Crystal record: C10H5ClSe3 (P-1)

This crystal was derived from C10H5ClO3 (P-1) by replacing O by Se.

The geometry is from r2SCAN+D3(BJ) (our DFT code, 500 eV cutoff) under symmetry constraints. Values from the hybrid HSE06+D3 (VASP) follow a separate relaxation.

Computing times, on virtual CPUs of a shared AMD EPYC server
Method | k-points | One run
r2SCAN+D3(BJ) (our DFT code) | 8×5×2 | 3.4 min on 2 CPUs
r2SCAN+D3(BJ) (VASP) | 8×5×2 | not given
r2SCAN+rVV10 (VASP) | 8×5×2 | not given
HSE06+D3 (VASP) | 4×2×1 | not given
RS-DDH (our DFT code) | 3×2×1 | 62 s on 2 CPUs
One run is the wall time to compute the 38-atom cell from scratch, at fixed geometry with those k-points, plus any analysis of its bands, orbitals and charges, which differs between methods. One run of RS-DDH (our DFT code) leaves out the run for its permittivity. Semilocal runs correct the energies, forces and stresses of HSE06+D3 (VASP) for a coarse k-mesh, and a single run's time leaves them out.

An atom moved by 0.9 Å as the cell relaxed, so its bonds may not be those that it was built with. The cell's proportions changed by 42% as it relaxed. The formation energy's elemental references include diamond-cubic C. HSE06+D3 (VASP): In tests on layered crystals, this functional mostly had a layer's own lattice within 1%, but put the layers 2 to 3% too far apart. The HSE06+D3 k-mesh is coarse, which can put its gap about 0.05 eV off.

Triclinic, P-1 (No. 2), with a = 3.961 Å, b = 7.492 Å, c = 18.054 Å, α = 87.0°, β = 84.5°, γ = 89.2°
H 2i (0.279, 0.473, 0.4433), 2i (0.162, 0.245, 0.8587), 2i (0.814, 0.556, 0.0387), 2i (0.436, 0.137, 0.1935), 2i (0.343, 0.092, 0.6005)
C 2i (0.387, 0.491, 0.3859), 2i (0.479, 0.346, 0.6391), 2i (0.316, 0.309, 0.7135), 2i (0.247, 0.381, 0.8470), 2i (0.742, 0.507, 0.0953), 2i (0.634, 0.332, 0.1107), 2i (0.524, 0.272, 0.1824), 2i (0.655, 0.565, 0.2279), 2i (0.532, 0.389, 0.2401), 2i (0.504, 0.207, 0.5860)
Se 2i (0.374, 0.289, 0.3348), 2i (0.075, 0.104, 0.7351), 2i (0.792, 0.199, 0.5043)
Cl 2i (0.635, 0.187, 0.0393)

Property | r2SCAN+D3(BJ) | HSE06+D3
Band gap (eV) | 0.79 | 1.57
Formation energy (eV/atom) | 0.147 | n/a
Volume per atom (Å³) | 14.02 | 14.87
Harmonic-mean electron mass (m_e) | 2.253 | 2.965

In r2SCAN+D3(BJ) the gap is indirect; the valence edge is mainly Se p; the conduction edge is mainly C p and Se p. The machine-learned potential MACE-MPA-0+D3(BJ) has no result, as it relaxes the crystal to another structure.

In r2SCAN+D3(BJ) it is unstable against its elements.